Relaxed structures: Mg2CdZn5Se8

Biaxial strain was applied to Mg2CdZn5Se8 in the (0001) plane. Positive strain is tensile. Indices refer to the conventional cell of the ordered crystal (R3m). The atoms and the rest of the lattice relaxed, so that the only stress is the imposed one.

Mg2CdZn5Se8 (R3m), relaxed in PBEsol (SIESTA):
{"group": "R3m", "cell": {"a": 4.106, "c": 80.698}, "sites": [["Cd", "3a", 0, 0, 0.2909], ["Mg", "3a", 0, 0, 0.0016], ["Mg", "3a", 0, 0, 0.7922], ["Se", "3a", 0, 0, 0.0337], ["Se", "3a", 0, 0, 0.2378], ["Se", "3a", 0, 0, 0.3235], ["Se", "3a", 0, 0, 0.4474], ["Se", "3a", 0, 0, 0.5312], ["Se", "3a", 0, 0, 0.7406], ["Se", "3a", 0, 0, 0.8243], ["Se", "3a", 0, 0, 0.9445], ["Zn", "3a", 0, 0, 0.2073], ["Zn", "3a", 0, 0, 0.4169], ["Zn", "3a", 0, 0, 0.5007], ["Zn", "3a", 0, 0, 0.7101], ["Zn", "3a", 0, 0, 0.914]]}

Mg2CdZn5Se8 (R3m), -1% biaxial strain in the (0001) plane, relaxed in PBE (VASP):
{"group": "R3m", "cell": {"a": 4.095, "c": 82.041}, "sites": [["Cd", "3a", 0, 0, 0.7086], ["Mg", "3a", 0, 0, 0.2078], ["Mg", "3a", 0, 0, 0.9981], ["Se", "3a", 0, 0, 0.0557], ["Se", "3a", 0, 0, 0.1761], ["Se", "3a", 0, 0, 0.2595], ["Se", "3a", 0, 0, 0.4692], ["Se", "3a", 0, 0, 0.5526], ["Se", "3a", 0, 0, 0.6762], ["Se", "3a", 0, 0, 0.7624], ["Se", "3a", 0, 0, 0.9664], ["Zn", "3a", 0, 0, 0.0859], ["Zn", "3a", 0, 0, 0.2897], ["Zn", "3a", 0, 0, 0.4994], ["Zn", "3a", 0, 0, 0.5829], ["Zn", "3a", 0, 0, 0.7927]]}

Mg2CdZn5Se8 (R3m), -1% biaxial strain in the (0001) plane, relaxed in PBEsol (SIESTA):
{"group": "R3m", "cell": {"a": 4.065, "c": 81.341}, "sites": [["Cd", "3a", 0, 0, 0.7089], ["Mg", "3a", 0, 0, 0.2076], ["Mg", "3a", 0, 0, 0.9982], ["Se", "3a", 0, 0, 0.0557], ["Se", "3a", 0, 0, 0.1758], ["Se", "3a", 0, 0, 0.2595], ["Se", "3a", 0, 0, 0.469], ["Se", "3a", 0, 0, 0.5527], ["Se", "3a", 0, 0, 0.6767], ["Se", "3a", 0, 0, 0.7623], ["Se", "3a", 0, 0, 0.9664], ["Zn", "3a", 0, 0, 0.0859], ["Zn", "3a", 0, 0, 0.2897], ["Zn", "3a", 0, 0, 0.4992], ["Zn", "3a", 0, 0, 0.583], ["Zn", "3a", 0, 0, 0.7926]]}

Mg2CdZn5Se8 (R3m), -2% biaxial strain in the (0001) plane, relaxed in PBE (VASP):
{"group": "R3m", "cell": {"a": 4.054, "c": 82.594}, "sites": [["Cd", "3a", 0, 0, 0.7085], ["Mg", "3a", 0, 0, 0.2077], ["Mg", "3a", 0, 0, 0.9979], ["Se", "3a", 0, 0, 0.0558], ["Se", "3a", 0, 0, 0.1762], ["Se", "3a", 0, 0, 0.2596], ["Se", "3a", 0, 0, 0.4693], ["Se", "3a", 0, 0, 0.5528], ["Se", "3a", 0, 0, 0.6763], ["Se", "3a", 0, 0, 0.7625], ["Se", "3a", 0, 0, 0.9665], ["Zn", "3a", 0, 0, 0.0858], ["Zn", "3a", 0, 0, 0.2896], ["Zn", "3a", 0, 0, 0.4993], ["Zn", "3a", 0, 0, 0.5828], ["Zn", "3a", 0, 0, 0.7926]]}

Mg2CdZn5Se8 (R3m), -2% biaxial strain in the (0001) plane, relaxed in PBEsol (SIESTA):
{"group": "R3m", "cell": {"a": 4.024, "c": 81.986}, "sites": [["Cd", "3a", 0, 0, 0.2913], ["Mg", "3a", 0, 0, 0.0019], ["Mg", "3a", 0, 0, 0.7925], ["Se", "3a", 0, 0, 0.0335], ["Se", "3a", 0, 0, 0.2375], ["Se", "3a", 0, 0, 0.3232], ["Se", "3a", 0, 0, 0.4471], ["Se", "3a", 0, 0, 0.5309], ["Se", "3a", 0, 0, 0.7404], ["Se", "3a", 0, 0, 0.824], ["Se", "3a", 0, 0, 0.9441], ["Zn", "3a", 0, 0, 0.2076], ["Zn", "3a", 0, 0, 0.4171], ["Zn", "3a", 0, 0, 0.5009], ["Zn", "3a", 0, 0, 0.7104], ["Zn", "3a", 0, 0, 0.9142]]}

Mg2CdZn5Se8 (R3m), -3% biaxial strain in the (0001) plane, relaxed in PBE (VASP):
{"group": "R3m", "cell": {"a": 4.012, "c": 83.153}, "sites": [["Cd", "3a", 0, 0, 0.7083], ["Mg", "3a", 0, 0, 0.2076], ["Mg", "3a", 0, 0, 0.9978], ["Se", "3a", 0, 0, 0.056], ["Se", "3a", 0, 0, 0.1763], ["Se", "3a", 0, 0, 0.2597], ["Se", "3a", 0, 0, 0.4694], ["Se", "3a", 0, 0, 0.5529], ["Se", "3a", 0, 0, 0.6765], ["Se", "3a", 0, 0, 0.7627], ["Se", "3a", 0, 0, 0.9666], ["Zn", "3a", 0, 0, 0.0857], ["Zn", "3a", 0, 0, 0.2894], ["Zn", "3a", 0, 0, 0.4992], ["Zn", "3a", 0, 0, 0.5827], ["Zn", "3a", 0, 0, 0.7924]]}

Mg2CdZn5Se8 (R3m), -3% biaxial strain in the (0001) plane, relaxed in PBEsol (SIESTA):
{"group": "R3m", "cell": {"a": 3.983, "c": 82.649}, "sites": [["Cd", "3a", 0, 0, 0.7085], ["Mg", "3a", 0, 0, 0.2074], ["Mg", "3a", 0, 0, 0.9979], ["Se", "3a", 0, 0, 0.056], ["Se", "3a", 0, 0, 0.1761], ["Se", "3a", 0, 0, 0.2598], ["Se", "3a", 0, 0, 0.4693], ["Se", "3a", 0, 0, 0.5531], ["Se", "3a", 0, 0, 0.6769], ["Se", "3a", 0, 0, 0.7626], ["Se", "3a", 0, 0, 0.9666], ["Zn", "3a", 0, 0, 0.0856], ["Zn", "3a", 0, 0, 0.2894], ["Zn", "3a", 0, 0, 0.4989], ["Zn", "3a", 0, 0, 0.5828], ["Zn", "3a", 0, 0, 0.7923]]}

Mg2CdZn5Se8 (R3m), -3% biaxial strain in the (0001) plane, other dimensions held, relaxed in PBE (VASP):
{"group": "R3m", "cell": {"a": 4.012, "c": 81.492}, "sites": [["Cd", "3a", 0, 0, 0.7084], ["Mg", "3a", 0, 0, 0.2077], ["Mg", "3a", 0, 0, 0.9978], ["Se", "3a", 0, 0, 0.0559], ["Se", "3a", 0, 0, 0.1762], ["Se", "3a", 0, 0, 0.2595], ["Se", "3a", 0, 0, 0.4693], ["Se", "3a", 0, 0, 0.5528], ["Se", "3a", 0, 0, 0.6762], ["Se", "3a", 0, 0, 0.7626], ["Se", "3a", 0, 0, 0.9664], ["Zn", "3a", 0, 0, 0.0859], ["Zn", "3a", 0, 0, 0.2896], ["Zn", "3a", 0, 0, 0.4994], ["Zn", "3a", 0, 0, 0.5828], ["Zn", "3a", 0, 0, 0.7926]]}

Mg2CdZn5Se8 (R3m), -3% biaxial strain in the (0001) plane, other dimensions held, relaxed in PBEsol (SIESTA):
{"group": "R3m", "cell": {"a": 3.983, "c": 80.695}, "sites": [["Cd", "3a", 0, 0, 0.7086], ["Mg", "3a", 0, 0, 0.2075], ["Mg", "3a", 0, 0, 0.998], ["Se", "3a", 0, 0, 0.0559], ["Se", "3a", 0, 0, 0.176], ["Se", "3a", 0, 0, 0.2596], ["Se", "3a", 0, 0, 0.4691], ["Se", "3a", 0, 0, 0.5529], ["Se", "3a", 0, 0, 0.6766], ["Se", "3a", 0, 0, 0.7625], ["Se", "3a", 0, 0, 0.9665], ["Zn", "3a", 0, 0, 0.0859], ["Zn", "3a", 0, 0, 0.2896], ["Zn", "3a", 0, 0, 0.4992], ["Zn", "3a", 0, 0, 0.5829], ["Zn", "3a", 0, 0, 0.7926]]}
